Relaxed structures: InAlN2

In InAlN2, one N atom in 18 (site 4 of 6) was replaced by C, O or Se. All runs used one cell of 36 atoms, in which the atoms and the lattice relaxed.

InAlN2 (P3m1), relaxed in PBE (VASP):
{"group": "P3m1", "cell": {"a": 3.342, "c": 16.459}, "sites": [["Al", "1a", 0, 0, 0.8437], ["Al", "1c", "2/3", "1/3", 0.326], ["Al", "1c", "2/3", "1/3", 0.9921], ["In", "1a", 0, 0, 0.1593], ["In", "1a", 0, 0, 0.4931], ["In", "1c", "2/3", "1/3", 0.6775], ["N", "1a", 0, 0, 0.0251], ["N", "1a", 0, 0, 0.3587], ["N", "1a", 0, 0, 0.7296], ["N", "1c", "2/3", "1/3", 0.2118], ["N", "1c", "2/3", "1/3", 0.5459], ["N", "1c", "2/3", "1/3", 0.8772]]}

C substituting for N (site 4 of 6) in InAlN2 (P3m1), 1 in 18, spin-polarized, relaxed in PBE (VASP):
{"group": "P31m", "cell": {"a": 5.779, "c": 16.559}, "sites": [["Al", "1a", 0, 0, 0.0078], ["Al", "1a", 0, 0, 0.6749], ["Al", "2b", "1/3", "2/3", 0.0074], ["Al", "2b", "1/3", "2/3", 0.6756], ["Al", "3c", 0, 0.3344, 0.1552], ["C", "1a", 0, 0, 0.4511], ["In", "1a", 0, 0, 0.3209], ["In", "2b", "1/3", "2/3", 0.3225], ["In", "3c", 0, 0.3314, 0.5091], ["In", "3c", 0, 0.3329, 0.8412], ["N", "1a", 0, 0, 0.1221], ["N", "1a", 0, 0, 0.7883], ["N", "2b", "1/3", "2/3", 0.1215], ["N", "2b", "1/3", "2/3", 0.4543], ["N", "2b", "1/3", "2/3", 0.7891], ["N", "3c", 0, 0.3331, 0.9746], ["N", "3c", 0, 0.3353, 0.6427], ["N", "3c", 0, 0.3355, 0.2686]]}

O substituting for N (site 4 of 6) in InAlN2 (P3m1), 1 in 18, relaxed in PBE (VASP):
{"group": "P31m", "cell": {"a": 5.78, "c": 16.577}, "sites": [["Al", "1a", 0, 0, 0.0082], ["Al", "1a", 0, 0, 0.6758], ["Al", "2b", "1/3", "2/3", 0.0075], ["Al", "2b", "1/3", "2/3", 0.6761], ["Al", "3c", 0, 0.3355, 0.1548], ["In", "1a", 0, 0, 0.3143], ["In", "2b", "1/3", "2/3", 0.3228], ["In", "3c", 0, 0.3331, 0.8417], ["In", "3c", 0, 0.3355, 0.5093], ["N", "1a", 0, 0, 0.1227], ["N", "1a", 0, 0, 0.7891], ["N", "2b", "1/3", "2/3", 0.1217], ["N", "2b", "1/3", "2/3", 0.4542], ["N", "2b", "1/3", "2/3", 0.7893], ["N", "3c", 0, 0.3328, 0.6429], ["N", "3c", 0, 0.3331, 0.9753], ["N", "3c", 0, 0.338, 0.2686], ["O", "1a", 0, 0, 0.4487]]}

Se substituting for N (site 4 of 6) in InAlN2 (P3m1), 1 in 18, relaxed in PBE (VASP):
{"group": "P31m", "cell": {"a": 5.841, "c": 16.82}, "sites": [["Al", "1a", 0, 0, 0.0089], ["Al", "1a", 0, 0, 0.6794], ["Al", "2b", "1/3", "2/3", 0.0052], ["Al", "2b", "1/3", "2/3", 0.6825], ["Al", "3c", 0, 0.349, 0.1504], ["In", "1a", 0, 0, 0.282], ["In", "2b", "1/3", "2/3", 0.3232], ["In", "3c", 0, 0.3311, 0.8435], ["In", "3c", 0, 0.375, 0.5182], ["N", "1a", 0, 0, 0.1234], ["N", "1a", 0, 0, 0.7913], ["N", "2b", "1/3", "2/3", 0.1175], ["N", "2b", "1/3", "2/3", 0.4549], ["N", "2b", "1/3", "2/3", 0.794], ["N", "3c", 0, 0.3317, 0.976], ["N", "3c", 0, 0.3355, 0.6492], ["N", "3c", 0, 0.3542, 0.263], ["Se", "1a", 0, 0, 0.4397]]}
